Relaxed structures: In7GaP7As

One point defect at a time was put into In7GaP7As: In vacancy (site 4 of 7); In vacancy (site 5 of 7); In vacancy (site 6 of 7). The perfect cell has 32 atoms. Its lattice was held, and the atoms relaxed.

In7GaP7As (Pm), relaxed in r2SCAN:
{"group": "Pm", "cell": {"a": 7.188, "b": 4.142, "c": 13.626, "beta": 90.02}, "sites": [["As", "1b", 0.6513, 0.5, 0.1896], ["Ga", "1b", 0.329, 0.5, 0.2525], ["In", "1a", 0.1693, 0, 0.4962], ["In", "1a", 0.1694, 0, 0.0059], ["In", "1a", 0.8352, 0, 0.7487], ["In", "1a", 0.8387, 0, 0.2528], ["In", "1b", 0.3312, 0.5, 0.7502], ["In", "1b", 0.6632, 0.5, 0.4988], ["In", "1b", 0.6652, 0.5, 0.9968], ["P", "1a", 0.1681, 0, 0.6841], ["P", "1a", 0.1809, 0, 0.1955], ["P", "1a", 0.8334, 0, 0.4393], ["P", "1a", 0.8377, 0, 0.9372], ["P", "1b", 0.3302, 0.5, 0.9376], ["P", "1b", 0.3327, 0.5, 0.428], ["P", "1b", 0.6645, 0.5, 0.6868]]}

In7GaP7As (Pm), relaxed in PBEsol:
{"group": "Pm", "cell": {"a": 7.154, "b": 4.125, "c": 13.557, "beta": 90.03}, "sites": [["As", "1b", 0.6514, 0.5, 0.1894], ["Ga", "1b", 0.3284, 0.5, 0.2524], ["In", "1a", 0.1694, 0, 0.4963], ["In", "1a", 0.1694, 0, 0.0061], ["In", "1a", 0.8353, 0, 0.7486], ["In", "1a", 0.8389, 0, 0.2527], ["In", "1b", 0.3311, 0.5, 0.7503], ["In", "1b", 0.6631, 0.5, 0.4988], ["In", "1b", 0.6654, 0.5, 0.9964], ["P", "1a", 0.1683, 0, 0.6841], ["P", "1a", 0.1809, 0, 0.1956], ["P", "1a", 0.8334, 0, 0.4395], ["P", "1a", 0.838, 0, 0.937], ["P", "1b", 0.33, 0.5, 0.9377], ["P", "1b", 0.3326, 0.5, 0.4282], ["P", "1b", 0.6644, 0.5, 0.6869]]}

A neutral In vacancy (site 4 of 7) in In7GaP7As (Pm), 32-atom cell, relaxed in r2SCAN:
31
Lattice="0 -8.2848 0 7.1879 -4.1424 -0.0014 -0.0027 4.1424 13.6256" pbc="T T T"
P 1.199 -8.285 0.785
P 1.119 -4.142 0.834
P 4.776 -10.39 0.874
P 4.776 -6.179 0.874
In 4.804 -6.186 3.446
In 1.185 -4.142 3.426
In 4.804 -2.099 3.446
In 1.211 0 3.37
P 5.977 -8.285 4.289
P 2.4 -6.222 4.29
P 6.036 -4.142 4.347
P 2.4 -2.063 4.29
In 6.019 -8.285 6.857
In 2.404 -6.301 6.883
In 2.404 -1.984 6.883
In 6.135 -4.142 6.951
P 1.249 -4.142 7.619
P 4.833 -6.209 7.745
P 4.833 -2.076 7.745
P 1.263 0 7.999
Ga 4.831 -6.285 10.109
Ga 4.831 -2 10.109
In 1.245 -4.142 10.157
As 2.495 -1.88 10.93
As 2.495 1.88 10.93
P 5.954 -8.285 10.952
P 5.489 -4.142 11.023
In 5.975 0 13.544
In 5.881 -4.142 13.575
In 2.393 -2.036 13.573
In 2.393 2.036 13.573

A neutral In vacancy (site 4 of 7) in In7GaP7As (Pm), 32-atom cell, relaxed in PBEsol:
31
Lattice="0 -8.2493 0 7.1539 -4.1246 -0.0018 -0.0033 4.1246 13.5572" pbc="T T T"
P 1.205 -8.249 0.754
P 1.106 -4.125 0.841
P 4.741 -10.348 0.86
P 4.741 -6.151 0.86
In 1.213 0 3.329
In 4.784 -6.157 3.425
In 1.183 -4.125 3.417
In 4.784 -2.092 3.425
P 5.948 -8.249 4.273
P 2.389 -6.201 4.277
P 6.02 -4.125 4.33
P 2.389 -2.048 4.277
In 5.991 -8.249 6.834
In 2.394 -6.282 6.859
In 6.125 -4.125 6.929
In 2.394 -1.967 6.859
P 1.249 -4.125 7.596
P 4.815 -6.178 7.714
P 4.815 -2.071 7.714
P 1.269 0 8.037
Ga 4.795 -6.254 10.084
In 1.265 -4.125 10.136
Ga 4.795 -1.995 10.084
As 2.431 -1.76 10.823
As 2.431 1.76 10.823
P 5.934 -8.249 10.897
P 5.513 -4.125 10.957
In 5.849 -4.125 13.497
In 2.371 -2.011 13.465
In 5.946 0 13.471
In 2.371 2.011 13.465

A neutral In vacancy (site 5 of 7) in In7GaP7As (Pm), 32-atom cell, spin-polarized, relaxed in r2SCAN:
31
Lattice="0 -8.2848 0 7.1879 -4.1424 -0.0014 -0.0027 4.1424 13.6256" pbc="T T T"
In 2.412 -6.214 0.018
P 4.764 -10.356 0.772
P 1.167 -8.292 0.793
P 4.815 -6.214 0.844
P 1.167 -4.135 0.793
In 1.171 -4.14 3.347
In 4.778 -2.071 3.33
In 1.171 -0.002 3.347
In 4.808 -6.214 3.398
P 2.398 -6.214 4.237
P 5.974 -8.298 4.294
P 5.974 -4.13 4.294
P 2.389 -2.071 4.265
In 2.427 -6.214 6.795
In 2.413 -2.071 6.84
In 5.978 -8.282 6.867
In 5.978 -4.145 6.867
P 1.206 -4.16 7.679
P 1.206 0.018 7.679
P 4.783 -6.214 7.809
P 4.795 -2.071 7.788
Ga 4.754 -6.214 10.222
In 1.209 -4.251 10.244
Ga 4.832 -2.071 10.186
In 1.209 0.109 10.244
P 5.9 -8.29 10.942
P 5.9 -4.137 10.942
As 2.505 -2.071 11.018
As 2.565 -6.214 11.418
In 5.958 -4.144 13.52
In 5.958 0.002 13.52

A neutral In vacancy (site 5 of 7) in In7GaP7As (Pm), 32-atom cell, spin-polarized, relaxed in PBEsol (doubtful):
31
Lattice="0 -8.2493 0 7.1539 -4.1246 -0.0018 -0.0033 4.1246 13.5572" pbc="T T T"
In 2.323 -6.187 0.092
P 4.574 -10.312 0.691
P 1.229 -8.412 0.732
P 1.229 -3.962 0.732
P 4.768 -6.187 0.822
In 1.164 -4.111 3.276
In 4.714 -2.062 3.259
In 1.164 -0.013 3.276
In 4.782 -6.187 3.361
P 5.939 -8.275 4.241
P 2.37 -6.187 4.184
P 5.939 -4.098 4.241
P 2.357 -2.062 4.259
In 2.411 -6.187 6.737
In 5.947 -8.253 6.815
In 5.947 -4.121 6.815
In 2.399 -2.062 6.823
P 1.201 -4.15 7.654
P 1.201 0.026 7.654
P 4.761 -6.187 7.76
P 4.776 -2.062 7.761
Ga 4.771 -6.187 10.182
In 1.225 -4.231 10.225
Ga 4.831 -2.062 10.163
In 1.225 0.106 10.225
P 5.892 -8.256 10.917
P 5.892 -4.118 10.917
As 2.508 -2.062 11.009
As 2.594 -6.187 11.441
In 5.943 -4.157 13.508
In 5.943 0.032 13.508

A neutral In vacancy (site 6 of 7) in In7GaP7As (Pm), 32-atom cell, relaxed in r2SCAN:
31
Lattice="0 -8.2848 0 7.1879 -4.1424 -0.0014 -0.0027 4.1424 13.6256" pbc="T T T"
In 2.37 -6.27 0.109
In 2.37 -2.015 0.109
P 4.803 -10.365 0.858
P 4.803 -6.204 0.858
P 1.171 -4.142 0.864
P 1.144 -8.285 1.03
In 4.8 -6.184 3.433
In 4.8 -2.101 3.433
In 1.231 -4.142 3.453
P 2.364 -6.322 4.201
P 6.11 -4.142 4.242
P 2.364 -1.963 4.201
P 5.99 -8.285 4.282
In 2.423 -6.22 6.74
In 2.423 -2.064 6.74
In 5.967 -8.285 6.841
In 5.976 -4.142 6.789
P 1.205 -4.142 7.61
P 1.201 0 7.645
P 4.789 -6.207 7.778
P 4.789 -2.078 7.778
Ga 4.82 -6.212 10.181
In 1.147 -4.142 10.152
Ga 4.82 -2.073 10.181
In 1.15 0 10.188
P 5.889 -8.285 10.966
P 5.883 -4.142 10.976
As 2.501 -6.202 11.065
As 2.501 -2.083 11.065
In 5.961 -4.142 13.584
In 6.02 0 13.583

A neutral In vacancy (site 6 of 7) in In7GaP7As (Pm), 32-atom cell, relaxed in PBEsol:
31
Lattice="0 -8.2493 0 7.1539 -4.1246 -0.0018 -0.0033 4.1246 13.5572" pbc="T T T"
In 2.34 -6.268 0.129
In 2.34 -1.982 0.129
P 4.776 -10.327 0.86
P 4.776 -6.171 0.86
P 1.166 -4.125 0.867
P 1.129 -8.249 1.152
In 4.77 -6.135 3.434
In 4.77 -2.114 3.434
In 1.239 -4.125 3.451
P 2.316 -6.355 4.143
P 2.316 -1.894 4.143
P 5.957 -8.249 4.248
P 6.166 -4.125 4.183
In 2.41 -6.202 6.677
In 5.954 -4.125 6.724
In 2.41 -2.047 6.677
In 5.936 -8.249 6.794
P 1.207 -4.125 7.549
P 1.196 0 7.609
P 4.765 -6.176 7.724
P 4.765 -2.074 7.724
Ga 4.802 -6.183 10.126
In 1.144 -4.125 10.081
Ga 4.802 -2.066 10.126
In 1.146 0 10.143
P 5.866 -8.249 10.911
P 5.855 -4.125 10.928
As 2.487 -6.17 11.023
As 2.487 -2.079 11.023
In 5.926 -4.125 13.53
In 6.015 0 13.522
